Relaxed structures: Al2SiO5

One point defect at a time was put into Al2SiO5: O vacancy (site 3 of 10); O vacancy (site 5 of 10); Si vacancy (site 1 of 2). The perfect cell has 32 atoms. Its lattice was held, and the atoms relaxed.

Al2SiO5 (P-1), relaxed in PBEsol (VASP):
{"group": "P-1", "cell": {"a": 5.587, "b": 7.143, "c": 7.877, "alpha": 106.01, "beta": 90.01, "gamma": 101.11}, "sites": [["Al", "2i", 0.0497, 0.7033, 0.3013], ["Al", "2i", 0.1645, 0.1115, 0.917], ["Al", "2i", 0.3599, 0.9008, 0.6137], ["Al", "2i", 0.4581, 0.3249, 0.704], ["O", "2i", 0.0466, 0.725, 0.5451], ["O", "2i", 0.0636, 0.7165, 0.0648], ["O", "2i", 0.1283, 0.1085, 0.1465], ["O", "2i", 0.1805, 0.122, 0.6844], ["O", "2i", 0.2436, 0.498, 0.7682], ["O", "2i", 0.244, 0.5013, 0.2746], ["O", "2i", 0.3338, 0.8923, 0.8477], ["O", "2i", 0.3608, 0.8789, 0.3691], ["O", "2i", 0.4293, 0.2827, 0.4459], ["O", "2i", 0.4653, 0.2918, 0.9462], ["Si", "2i", 0.1887, 0.2911, 0.3317], ["Si", "2i", 0.2931, 0.7036, 0.935]]}

A neutral O vacancy (site 3 of 10) in Al2SiO5 (P-1), 32-atom cell, relaxed in PBEsol (VASP):
31
Lattice="5.5868 -0.0001 -0.0008 1.3768 7.0086 0.0012 -0.0002 2.2121 7.56" pbc="T T T"
O 3.401 2.189 0.401
Si 4.728 5.101 0.395
O 0.75 2.127 0.487
Al 4.818 0.963 0.631
O 1.956 6.593 1.124
O 4.975 6.615 1.157
O 4.884 4.026 1.73
O 2.039 4.105 2.073
Al 3.481 2.948 2.236
Al 0.671 2.778 2.26
O 4.754 1.569 2.391
Si 2.012 5.7 2.5
O 2.189 1.673 2.796
Al 4.836 7.181 2.899
O 3.39 6.004 3.341
O 6.345 6.106 3.471
O 0.647 3.117 4.129
O 3.581 3.21 4.205
Al 2.162 2.047 4.647
O 4.777 7.537 4.774
Si 4.945 3.5 5.06
Al 3.487 6.218 5.186
Al 6.268 6.475 5.332
O 2.284 7.63 5.253
O 4.916 5.107 5.482
O 2.072 5.22 5.827
O 2.032 2.616 6.422
O 5.041 2.642 6.457
Al 2.158 8.235 6.982
Si 2.056 4.134 7.083
O 6.186 7.108 7.082

A neutral O vacancy (site 5 of 10) in Al2SiO5 (P-1), 32-atom cell, relaxed in PBEsol (VASP):
31
Lattice="5.5868 -0.0001 -0.0008 1.3768 7.0086 0.0012 -0.0002 2.2121 7.56" pbc="T T T"
O 3.389 2.16 0.412
O 0.743 2.13 0.484
Si 4.92 5.089 0.496
Al 4.816 0.956 0.637
O 1.949 6.571 1.107
O 4.957 6.593 1.179
O 4.906 4.001 1.745
O 2.053 4.095 2.069
Al 3.473 2.92 2.23
Al 0.679 2.752 2.266
O 4.752 1.555 2.393
Si 2.043 5.696 2.501
O 2.176 1.66 2.79
Al 4.829 7.173 2.987
O 3.397 6 3.372
O 6.339 6.071 3.441
O 0.621 3.141 4.112
O 3.566 3.174 4.194
Al 2.099 2.067 4.625
Si 4.917 3.502 5.058
O 2.217 7.682 5.166
Al 3.533 6.334 5.3
Al 6.275 6.445 5.276
O 4.911 5.098 5.496
O 2.076 5.239 5.808
O 2.003 2.643 6.399
O 5.01 2.635 6.457
Al 2.141 8.26 6.929
Si 2.049 4.159 7.062
O 3.584 7.079 7.143
O 6.214 7.096 7.062

A neutral Si vacancy (site 1 of 2) in Al2SiO5 (P-1), 32-atom cell, spin-polarized, relaxed in PBEsol (VASP):
31
Lattice="5.5868 -0.0001 -0.0008 1.3768 7.0086 0.0012 -0.0002 2.2121 7.56" pbc="T T T"
O 3.389 2.145 0.398
O 0.738 2.09 0.479
Si 4.93 5.068 0.54
Al 4.79 0.934 0.609
O 1.958 6.757 1.027
O 4.972 6.587 1.166
O 4.906 3.966 1.756
O 2.014 3.966 1.89
Al 3.467 2.925 2.231
Al 0.675 2.707 2.279
O 4.733 1.538 2.393
O 2.172 1.591 2.815
Al 4.831 7.172 2.942
O 3.513 5.953 3.497
O 6.195 6.03 3.534
O 0.65 3.132 4.095
O 3.558 3.243 4.139
Al 2.156 2.06 4.633
O 4.786 7.635 4.851
Si 4.928 3.521 4.997
O 2.213 7.678 5.176
Al 6.297 6.53 5.309
O 4.936 5.137 5.441
Al 3.492 6.321 5.36
O 2.054 5.247 5.844
O 2.009 2.64 6.386
O 4.972 2.68 6.395
Al 2.164 8.263 6.946
Si 2.05 4.143 7.055
O 6.239 7.106 7.111
O 3.596 7.062 7.167
